Tetragonal Ti2W2NiCu3 from first principles

Ti2W2NiCu3 was built from Ti2W2CoCu3 (I4mm; itself made from TiCu by substitution) by replacing Co by Ni.

Method
VASP relaxed the cell in PBE, with PBE PAW potentials (Ti_sv, Ni, Cu, W_sv), a 500 eV cutoff, Gaussian smearing of 0.1 eV. A copy was also relaxed with the machine-learned potential MACE-MPA-0.

Computing times, on virtual CPUs of a shared server
Method | k-points | One run
PBE (VASP) | 9×9×9 | 3.2 min on 4 CPUs
MACE-MPA-0 | n/a | under 1 s on 1 CPU
One run is the wall time to compute the 8-atom cell from scratch, at fixed geometry with those k-points, plus any analysis of its bands, orbitals and charges, which differs between methods.

A machine-learned potential finds that this structure, once disturbed, distorts and gains at least 19 meV per atom. The density of states is a broadened average over interpolated bands, and can be 20% or more from the value at the Fermi level itself. The properties listed below are for a state with no moment on Ni.

Structure
{"space_group": "I4mm (No. 107)", "abc_angstrom": [4.444, 4.444, 11.371], "angles": [90, 90, 90], "sites": [["Ti", "2a", 0, 0, 0.931], ["Ti", "2a", 0, 0, 0.4303], ["Ni", "2a", 0, 0, 0.187], ["Cu", "4b", 0, 0.5, 0.3055], ["Cu", "2a", 0, 0, 0.6971], ["W", "4b", 0, 0.5, 0.0718]]}

Stability
At 0 K, MACE-MPA-0 finds it unstable, with imaginary vibration at the zone centre (down to 26i cm⁻¹). In PBE it is unstable against its elements.

Properties
Method | Formation energy (eV/atom) | Volume per atom (Å³) | Density of states at E_F (states/eV per atom)
PBE | 0.076 | 14.04 | 1.05
MACE-MPA-0 | 0.011 | 13.96 | n/a

It has no band gap in PBE, and the states at the Fermi level are mainly W d and Ti d.